Relaxed structures: Rb4Cl3Br

In Rb4Cl3Br, one Cl atom in 15 (site 1 of 2) was replaced by S or Te. All runs used one cell of 40 atoms, in which the atoms and the lattice relaxed.

Rb4Cl3Br (I4/mmm), relaxed in HSE06:
{"group": "I4/mmm", "cell": {"a": 6.749, "c": 13.474}, "sites": [["Br", "2a", 0, 0, 0], ["Cl", "2b", 0, 0, 0.5], ["Cl", "4d", 0, 0.5, 0.25], ["Rb", "4c", 0, 0.5, 0], ["Rb", "4e", 0, 0, 0.2564]]}

Rb4Cl3Br (I4/mmm), relaxed in PBEsol:
{"group": "I4/mmm", "cell": {"a": 6.629, "c": 13.235}, "sites": [["Br", "2a", 0, 0, 0], ["Cl", "2b", 0, 0, 0.5], ["Cl", "4d", 0, 0.5, 0.25], ["Rb", "4c", 0, 0.5, 0], ["Rb", "4e", 0, 0, 0.2564]]}

Rb4Cl3Br (I4/mmm), relaxed in r2SCAN+rVV10:
{"group": "I4/mmm", "cell": {"a": 6.633, "c": 13.245}, "sites": [["Br", "2a", 0, 0, 0], ["Cl", "2b", 0, 0, 0.5], ["Cl", "4d", 0, 0.5, 0.25], ["Rb", "4c", 0, 0.5, 0], ["Rb", "4e", 0, 0, 0.2563]]}

S substituting for Cl (site 1 of 2) in Rb4Cl3Br (I4/mmm), 1 in 15, spin-polarized, relaxed in HSE06:
{"group": "I4/m", "cell": {"a": 15.117, "c": 13.491}, "sites": [["Br", "2a", 0, 0, 0], ["Br", "8h", 0.1002, 0.3008, 0.5], ["Cl", "4d", 0, 0.5, 0.25], ["Cl", "8h", 0.0987, 0.2993, 0], ["Cl", "16i", 0.1, 0.8006, 0.2495], ["Rb", "4c", 0, 0.5, 0], ["Rb", "4e", 0, 0, 0.2528], ["Rb", "8h", 0.1006, 0.8, 0], ["Rb", "8h", 0.1014, 0.7973, 0.5], ["Rb", "16i", 0.0998, 0.3, 0.244], ["S", "2b", 0, 0, 0.5]]}

S substituting for Cl (site 1 of 2) in Rb4Cl3Br (I4/mmm), 1 in 15, spin-polarized, relaxed in PBEsol:
{"group": "I4/m", "cell": {"a": 14.851, "c": 13.233}, "sites": [["Br", "2a", 0, 0, 0], ["Br", "8h", 0.1002, 0.3007, 0.5], ["Cl", "4d", 0, 0.5, 0.25], ["Cl", "8h", 0.0982, 0.2992, 0], ["Cl", "16i", 0.1, 0.8006, 0.2497], ["Rb", "4c", 0, 0.5, 0], ["Rb", "4e", 0, 0, 0.2544], ["Rb", "8h", 0.1006, 0.8, 0], ["Rb", "8h", 0.1015, 0.797, 0.5], ["Rb", "16i", 0.0997, 0.3, 0.2441], ["S", "2b", 0, 0, 0.5]]}

S substituting for Cl (site 1 of 2) in Rb4Cl3Br (I4/mmm), 1 in 15, spin-polarized, relaxed in r2SCAN:
{"group": "I4/m", "cell": {"a": 15.015, "c": 13.387}, "sites": [["Br", "2a", 0, 0, 0], ["Br", "8h", 0.1002, 0.3007, 0.5], ["Cl", "4d", 0, 0.5, 0.25], ["Cl", "8h", 0.0981, 0.2991, 0], ["Cl", "16i", 0.1001, 0.8005, 0.2497], ["Rb", "4c", 0, 0.5, 0], ["Rb", "4e", 0, 0, 0.2542], ["Rb", "8h", 0.1007, 0.8002, 0], ["Rb", "8h", 0.1018, 0.7966, 0.5], ["Rb", "16i", 0.0997, 0.2999, 0.244], ["S", "2b", 0, 0, 0.5]]}

S substituting for Cl (site 1 of 2) in Rb4Cl3Br (I4/mmm), 1 in 15, spin-polarized, relaxed in r2SCAN+rVV10:
{"group": "I4/m", "cell": {"a": 14.86, "c": 13.246}, "sites": [["Br", "2a", 0, 0, 0], ["Br", "8h", 0.1002, 0.3006, 0.5], ["Cl", "4d", 0, 0.5, 0.25], ["Cl", "8h", 0.0976, 0.2991, 0], ["Cl", "16i", 0.1001, 0.8004, 0.2497], ["Rb", "4c", 0, 0.5, 0], ["Rb", "4e", 0, 0, 0.2547], ["Rb", "8h", 0.1008, 0.8003, 0], ["Rb", "8h", 0.1019, 0.7962, 0.5], ["Rb", "16i", 0.0997, 0.3, 0.2441], ["S", "2b", 0, 0, 0.5]]}

Te substituting for Cl (site 1 of 2) in Rb4Cl3Br (I4/mmm), 1 in 15, spin-polarized, relaxed in HSE06:
{"group": "I4/m", "cell": {"a": 15.193, "c": 13.581}, "sites": [["Br", "2a", 0, 0, 0], ["Br", "8h", 0.0995, 0.3015, 0.5], ["Cl", "4d", 0, 0.5, 0.25], ["Cl", "8h", 0.0945, 0.2974, 0], ["Cl", "16i", 0.1015, 0.7995, 0.2483], ["Rb", "4c", 0, 0.5, 0], ["Rb", "4e", 0, 0, 0.2431], ["Rb", "8h", 0.1019, 0.7996, 0], ["Rb", "8h", 0.1069, 0.7878, 0.5], ["Rb", "16i", 0.0979, 0.299, 0.2452], ["Te", "2b", 0, 0, 0.5]]}

Te substituting for Cl (site 1 of 2) in Rb4Cl3Br (I4/mmm), 1 in 15, spin-polarized, relaxed in PBEsol:
{"group": "I4/m", "cell": {"a": 14.912, "c": 13.337}, "sites": [["Br", "2a", 0, 0, 0], ["Br", "8h", 0.099, 0.3004, 0.5], ["Cl", "4d", 0, 0.5, 0.25], ["Cl", "8h", 0.0936, 0.2975, 0], ["Cl", "16i", 0.1021, 0.7986, 0.2485], ["Rb", "4c", 0, 0.5, 0], ["Rb", "4e", 0, 0, 0.2435], ["Rb", "8h", 0.1023, 0.7997, 0], ["Rb", "8h", 0.1072, 0.7873, 0.5], ["Rb", "16i", 0.0976, 0.2987, 0.2452], ["Te", "2b", 0, 0, 0.5]]}

Te substituting for Cl (site 1 of 2) in Rb4Cl3Br (I4/mmm), 1 in 15, spin-polarized, relaxed in r2SCAN:
{"group": "I4/m", "cell": {"a": 15.09, "c": 13.474}, "sites": [["Br", "2a", 0, 0, 0], ["Br", "8h", 0.0995, 0.3013, 0.5], ["Cl", "4d", 0, 0.5, 0.25], ["Cl", "8h", 0.093, 0.2972, 0], ["Cl", "16i", 0.1017, 0.7995, 0.2486], ["Rb", "4c", 0, 0.5, 0], ["Rb", "4e", 0, 0, 0.244], ["Rb", "8h", 0.1027, 0.8003, 0], ["Rb", "8h", 0.1073, 0.7868, 0.5], ["Rb", "16i", 0.0978, 0.2991, 0.2452], ["Te", "2b", 0, 0, 0.5]]}

Te substituting for Cl (site 1 of 2) in Rb4Cl3Br (I4/mmm), 1 in 15, spin-polarized, relaxed in r2SCAN+rVV10:
{"group": "I4/m", "cell": {"a": 14.93, "c": 13.326}, "sites": [["Br", "2a", 0, 0, 0], ["Br", "8h", 0.0995, 0.3011, 0.5], ["Cl", "4d", 0, 0.5, 0.25], ["Cl", "8h", 0.0919, 0.2972, 0], ["Cl", "16i", 0.1018, 0.7995, 0.249], ["Rb", "4c", 0, 0.5, 0], ["Rb", "4e", 0, 0, 0.2444], ["Rb", "8h", 0.1032, 0.8006, 0], ["Rb", "8h", 0.1076, 0.7861, 0.5], ["Rb", "16i", 0.0977, 0.2991, 0.2452], ["Te", "2b", 0, 0, 0.5]]}
